Crystal record: Hf3VAl2C2 (P3m1)

The starting structure is that of Ti3NbAl2C2 (P3m1), with Nb replaced by V and Ti replaced by Hf.

Structure relaxed by PBEsol in our DFT code. Relaxed separately: the machine-learned potential MACE-MPA-0 and r2SCAN (our DFT code).

Computing times, on virtual CPUs of a shared Intel Xeon (Granite Rapids) server
Method | k-points | One run
PBEsol (our DFT code) | 13×13×3 | 96 s on 1 CPU
r2SCAN (our DFT code) | 13×13×3 | 69 s on 1 CPU
MACE-MPA-0 | n/a | under 1 s on 1 CPU
One run is the wall time to compute the 8-atom cell from scratch, at fixed geometry with those k-points, plus any analysis of its bands, orbitals and charges, which differs between methods.

The density of states is a broadened average over interpolated bands, and can be 20% or more from the value at the Fermi level itself. The formation energy's elemental references include diamond-cubic C.

The crystal is trigonal (P3m1). Its primitive cell in extended XYZ format, in Å:
8
Lattice="3.1624 0 0 -1.5812 2.7387 0 0 0 13.9571" pbc="T T T"
C 0 1.826 6.769
C 0 1.826 0.064
Al 0 0 10.409
Al 1.581 0.913 3.683
V 0 0 5.765
Hf 1.581 0.913 8.054
Hf 1.581 0.913 12.762
Hf 0 0 1.343

Formation energy (eV/atom): PBEsol gives −0.633, MACE-MPA-0 gives −0.627, r2SCAN gives −0.685
Volume per atom (Å³): PBEsol gives 15.11, MACE-MPA-0 gives 15.49, r2SCAN gives 15.35
Bulk modulus (GPa): PBEsol gives 144, MACE-MPA-0 gives 146, r2SCAN gives 146
Density of states at E_F (states/eV per atom): PBEsol gives 0.45, r2SCAN gives 0.42
Shear modulus (GPa): PBEsol gives 106, MACE-MPA-0 gives 90, r2SCAN gives 111
Debye temperature from elasticity (K): PBEsol gives 454, MACE-MPA-0 gives 422, r2SCAN gives 464
Highest phonon at Γ (cm⁻¹): PBEsol gives 632, MACE-MPA-0 gives 497, r2SCAN gives 621

It has no band gap in PBEsol, and the states at the Fermi level are mainly Hf d and V d.

At 0 K, PBEsol in the program VASP finds no imaginary vibration at the zone centre.